Relaxed structures: Ba3CaSn2O9

Biaxial strain was applied to Ba3CaSn2O9 in the (10-10) plane. Positive strain is tensile. Indices refer to the conventional cell of the ordered crystal (P-3m1). On the cubic axes of the simpler crystal in which Ca and Sn aren't told apart, (10-10) is of the type {211}. The atoms and the rest of the lattice relaxed, so that the only stress is the imposed one.

Ba3CaSn2O9 (P-3m1), relaxed in PBEsol (VASP):
{"group": "P-3m1", "cell": {"a": 5.943, "c": 7.382}, "sites": [["Ba", "1a", 0, 0, 0], ["Ba", "2d", "1/3", "2/3", 0.3406], ["Ca", "1b", 0, 0, 0.5], ["O", "3e", 0, 0.5, 0], ["O", "6i", 0.1737, 0.3473, 0.68], ["Sn", "2d", "1/3", "2/3", 0.8409]]}

Ba3CaSn2O9 (P-3m1), relaxed in vdW-DF2 (VASP):
{"group": "P-3m1", "cell": {"a": 6.134, "c": 7.579}, "sites": [["Ba", "1a", 0, 0, 0], ["Ba", "2d", "1/3", "2/3", 0.3394], ["Ca", "1b", 0, 0, 0.5], ["O", "3e", 0, 0.5, 0], ["O", "6i", 0.1738, 0.3475, 0.6799], ["Sn", "2d", "1/3", "2/3", 0.8388]]}

Ba3CaSn2O9 (P-3m1), -1% biaxial strain in the (10-10) plane, relaxed in r2SCAN (VASP):
{"group": "C2/m", "cell": {"a": 10.442, "b": 5.911, "c": 7.347, "beta": 90.3}, "sites": [["Ba", "2a", 0, 0, 0], ["Ba", "4i", 0.1669, 0.5, 0.6581], ["Ca", "2c", 0, 0, 0.5], ["O", "2b", 0, 0.5, 0], ["O", "4e", 0.25, 0.25, 0], ["O", "4i", 0.175, 0, 0.6801], ["O", "8j", 0.0878, 0.2611, 0.3189], ["Sn", "4i", 0.167, 0.5, 0.1577]]}

Ba3CaSn2O9 (P-3m1), -1% biaxial strain in the (10-10) plane, relaxed in PBEsol (VASP):
{"group": "C2/m", "cell": {"a": 10.398, "b": 5.883, "c": 7.308, "beta": 90.36}, "sites": [["Ba", "2a", 0, 0, 0], ["Ba", "4i", 0.1672, 0.5, 0.6583], ["Ca", "2c", 0, 0, 0.5], ["O", "2b", 0, 0.5, 0], ["O", "4e", 0.25, 0.25, 0], ["O", "4i", 0.1743, 0, 0.6782], ["O", "8j", 0.0873, 0.2596, 0.3202], ["Sn", "4i", 0.1669, 0.5, 0.1592]]}

Ba3CaSn2O9 (P-3m1), -1% biaxial strain in the (10-10) plane, relaxed in vdW-DF2 (VASP):
{"group": "C2/m", "cell": {"a": 10.72, "b": 6.073, "c": 7.503, "beta": 90.23}, "sites": [["Ba", "2a", 0, 0, 0], ["Ba", "4i", 0.1668, 0.5, 0.6598], ["Ca", "2c", 0, 0, 0.5], ["O", "2b", 0, 0.5, 0], ["O", "4e", 0.25, 0.25, 0], ["O", "4i", 0.1742, 0, 0.6787], ["O", "8j", 0.0873, 0.26, 0.3204], ["Sn", "4i", 0.167, 0.5, 0.1612]]}

Ba3CaSn2O9 (P-3m1), -2% biaxial strain in the (10-10) plane, relaxed in r2SCAN (VASP):
{"group": "C2/m", "cell": {"a": 10.551, "b": 5.851, "c": 7.273, "beta": 90.66}, "sites": [["Ba", "2a", 0, 0, 0], ["Ba", "4i", 0.1672, 0.5, 0.6573], ["Ca", "2c", 0, 0, 0.5], ["O", "2b", 0, 0.5, 0], ["O", "4e", 0.25, 0.25, 0], ["O", "4i", 0.1754, 0, 0.6786], ["O", "8j", 0.0882, 0.2602, 0.3191], ["Sn", "4i", 0.1674, 0.5, 0.1578]]}

Ba3CaSn2O9 (P-3m1), -2% biaxial strain in the (10-10) plane, relaxed in PBEsol (VASP):
{"group": "C2/m", "cell": {"a": 10.513, "b": 5.824, "c": 7.234, "beta": 90.77}, "sites": [["Ba", "2a", 0, 0, 0], ["Ba", "4i", 0.1677, 0.5, 0.6574], ["Ca", "2c", 0, 0, 0.5], ["O", "2b", 0, 0.5, 0], ["O", "4e", 0.25, 0.25, 0], ["O", "4i", 0.1749, 0, 0.6765], ["O", "8j", 0.0877, 0.2585, 0.3202], ["Sn", "4i", 0.1673, 0.5, 0.1593]]}

Ba3CaSn2O9 (P-3m1), -2% biaxial strain in the (10-10) plane, relaxed in vdW-DF2 (VASP):
{"group": "C2/m", "cell": {"a": 10.821, "b": 6.011, "c": 7.427, "beta": 90.51}, "sites": [["Ba", "2a", 0, 0, 0], ["Ba", "4i", 0.1669, 0.5, 0.659], ["Ca", "2c", 0, 0, 0.5], ["O", "2b", 0, 0.5, 0], ["O", "4e", 0.25, 0.25, 0], ["O", "4i", 0.1745, 0, 0.6774], ["O", "8j", 0.0877, 0.2592, 0.3206], ["Sn", "4i", 0.1674, 0.5, 0.1612]]}

Ba3CaSn2O9 (P-3m1), -3% biaxial strain in the (10-10) plane, relaxed in r2SCAN (VASP):
{"group": "C2/m", "cell": {"a": 10.665, "b": 5.791, "c": 7.199, "beta": 91.05}, "sites": [["Ba", "2a", 0, 0, 0], ["Ba", "4i", 0.1676, 0.5, 0.6566], ["Ca", "2c", 0, 0, 0.5], ["O", "2b", 0, 0.5, 0], ["O", "4e", 0.25, 0.25, 0], ["O", "4i", 0.1757, 0, 0.6771], ["O", "8j", 0.0888, 0.2591, 0.3193], ["Sn", "4i", 0.1677, 0.5, 0.1581]]}

Ba3CaSn2O9 (P-3m1), -3% biaxial strain in the (10-10) plane, relaxed in PBEsol (VASP):
{"group": "C2/m", "cell": {"a": 10.633, "b": 5.764, "c": 7.161, "beta": 91.22}, "sites": [["Ba", "2a", 0, 0, 0], ["Ba", "4i", 0.1684, 0.5, 0.6566], ["Ca", "2c", 0, 0, 0.5], ["O", "2b", 0, 0.5, 0], ["O", "4e", 0.25, 0.25, 0], ["O", "4i", 0.1753, 0, 0.6748], ["O", "8j", 0.0884, 0.2574, 0.3203], ["Sn", "4i", 0.1676, 0.5, 0.1595]]}

Ba3CaSn2O9 (P-3m1), -3% biaxial strain in the (10-10) plane, relaxed in vdW-DF2 (VASP):
{"group": "C2/m", "cell": {"a": 10.929, "b": 5.95, "c": 7.351, "beta": 90.81}, "sites": [["Ba", "2a", 0, 0, 0], ["Ba", "4i", 0.1671, 0.5, 0.6585], ["Ca", "2c", 0, 0, 0.5], ["O", "2b", 0, 0.5, 0], ["O", "4e", 0.25, 0.25, 0], ["O", "4i", 0.1748, 0, 0.6762], ["O", "8j", 0.0882, 0.2584, 0.3208], ["Sn", "4i", 0.1678, 0.5, 0.1613]]}

Ba3CaSn2O9 (P-3m1), -3% biaxial strain in the (10-10) plane, other dimensions held, relaxed in r2SCAN (VASP):
{"group": "C2/m", "cell": {"a": 10.341, "b": 5.791, "c": 7.199, "beta": 90.0}, "sites": [["Ba", "2a", 0, 0, 0], ["Ba", "4i", 0.1666, 0.5, 0.343], ["Ca", "2c", 0, 0, 0.5], ["O", "2b", 0, 0.5, 0], ["O", "4e", 0.25, 0.25, 0], ["O", "4i", 0.1748, 0, 0.3219], ["O", "8j", 0.0872, 0.2599, 0.6797], ["Sn", "4i", 0.1671, 0.5, 0.8426]]}

Ba3CaSn2O9 (P-3m1), -3% biaxial strain in the (10-10) plane, other dimensions held, relaxed in PBEsol (VASP):
{"group": "C2/m", "cell": {"a": 10.293, "b": 5.764, "c": 7.16, "beta": 90.0}, "sites": [["Ba", "2a", 0, 0, 0], ["Ba", "4i", 0.1667, 0.5, 0.3428], ["Ca", "2c", 0, 0, 0.5], ["O", "2b", 0, 0.5, 0], ["O", "4e", 0.25, 0.25, 0], ["O", "4i", 0.1742, 0, 0.3238], ["O", "8j", 0.0865, 0.2586, 0.6785], ["Sn", "4i", 0.167, 0.5, 0.8411]]}

Ba3CaSn2O9 (P-3m1), -3% biaxial strain in the (10-10) plane, other dimensions held, relaxed in vdW-DF2 (VASP):
{"group": "C2/m", "cell": {"a": 10.625, "b": 5.95, "c": 7.352, "beta": 90.0}, "sites": [["Ba", "2a", 0, 0, 0], ["Ba", "4i", 0.1664, 0.5, 0.3416], ["Ca", "2c", 0, 0, 0.5], ["O", "2b", 0, 0.5, 0], ["O", "4e", 0.25, 0.25, 0], ["O", "4i", 0.1741, 0, 0.3229], ["O", "8j", 0.0869, 0.2591, 0.6786], ["Sn", "4i", 0.1672, 0.5, 0.8396]]}
